Trigonal Ca2CdZn2O5 from first principles

Ca2CdZn2O5 was modelled from Mg2CdZn2O5 (R3m; itself made from ZnO by substitution) by replacing Mg by Ca.

VASP relaxed the cell in PBE, with PBE PAW potentials (O, Ca_sv, Zn, Cd), a 520 eV cutoff, Gaussian smearing of 0.1 eV. That geometry also served for r2SCAN+rVV10 (VASP). A copy was also relaxed with the machine-learned potential MACE-MPA-0.

Computing times, on virtual CPUs of a shared server
Method | k-points | One run
PBE (VASP) | 12×12×12 | 79 s on 16 CPUs
r2SCAN+rVV10 (VASP) | 12×12×12 | 26 min on 16 CPUs
MACE-MPA-0 | n/a | under 1 s on 1 CPU
One run is the wall time to compute the 10-atom cell from scratch, at fixed geometry with those k-points, plus any analysis of its bands, orbitals and charges, which differs between methods.

Trigonal, R3m (No. 160, hexagonal axes), with a = 3.528 Å, c = 43.168 Å
O 3a (0, 0, 0.6552), 3a (0, 0, 0.2495), 3a (0, 0, 0.8450), 3a (0, 0, 0.4521), 3a (0, 0, 0.0472)
Ca 3a (0, 0, 0.1971), 3a (0, 0, 0.3992)
Zn 3a (0, 0, 0.0016), 3a (0, 0, 0.7996)
Cd 3a (0, 0, 0.6034)

Ca has 4 O at 2.19 to 2.28 Å; Zn has 4 O at 1.96 to 2.13 Å; Cd has 4 O at 2.22 to 2.24 Å.

Property | PBE | MACE-MPA-0 | r2SCAN+rVV10
Band gap (eV) | 0.99 | n/a | 1.30
Formation energy (eV/atom) | −1.834 | −1.967 | n/a
Volume per atom (Å³) | 15.51 | 15.59 | n/a
Bulk modulus (GPa) | n/a | 87 | n/a

In PBE the gap is direct; the valence edge is mainly O p.

At 0 K, MACE-MPA-0 finds no imaginary vibration in a supercell of 40 atoms.